Crystal record: SrIr3Al2 (P6/mmm)

This crystal was built from SrIr3Ga2 (P6/mmm) by replacing Ga by Al.

r2SCAN: meta-GGA DFT (VASP), gave the structure
PBEsol: plane-wave DFT (VASP), relaxed for itself
RPA@r2SCAN: random-phase approximation (VASP), at the r2SCAN geometry
SevenNet-0: machine-learned potential, relaxed for itself

Computing times, on virtual CPUs of a shared Intel Xeon server
Method | k-points | One run
r2SCAN (VASP) | 7×7×9 | 3.1 min on 1 CPU
PBEsol (VASP) | 7×7×9 | 42 s on 1 CPU
SCAN+rVV10 (VASP) | 7×7×9 | 5 min on 1 CPU
RPA@r2SCAN (VASP) | n/a | 94 min on 16 CPUs
SevenNet-0 | n/a | under 1 s on 1 CPU
One run is the wall time to compute the 6-atom cell from scratch, at fixed geometry with those k-points, plus any analysis of its bands, orbitals and charges, which differs between methods. The RPA's time for a cell covers about twenty starts of its program, on the primitive cell and several k-meshes, which count as one run.

The RPA's numerical error is about 5 meV per atom in a crystal with a clear gap and 15 in one without, or at times three times that, so it doesn't resolve smaller differences. The density of states is a broadened average over interpolated bands, and can be 20% or more from the value at the Fermi level itself.

The crystal is hexagonal (P6/mmm). Its primitive cell in fractional coordinates:
a, b, c = 5.631, 5.631, 3.854 Å; α, β, γ = 90°, 90°, 120°
Al 0.3333 0.6667 0
Al 0.6667 0.3333 0
Sr 0 0 0
Ir 0.5 0 0.5
Ir 0.5 0.5 0.5
Ir 0 0.5 0.5

At 0 K, PBEsol finds it unstable, with imaginary vibration at the zone centre (down to 97i cm⁻¹).

Property | r2SCAN | PBEsol | RPA@r2SCAN | SevenNet-0
Formation energy (eV/atom) | −0.728 | −0.598 | −0.628 | −0.656
Volume per atom (Å³) | 17.64 | 17.41 | n/a | 18.20
Bulk modulus (GPa) | n/a | n/a | n/a | 115
Density of states at E_F (states/eV per atom) | 0.45 | 0.49 | n/a | n/a
Highest phonon at Γ (cm⁻¹) | n/a | 414 | n/a | 327

It has no band gap in r2SCAN, and the states at the Fermi level are mainly Ir d. With 10×10×12 k-points in place of 7×7×9, r2SCAN gives a density of states at E_F of 0.52 states/eV per atom.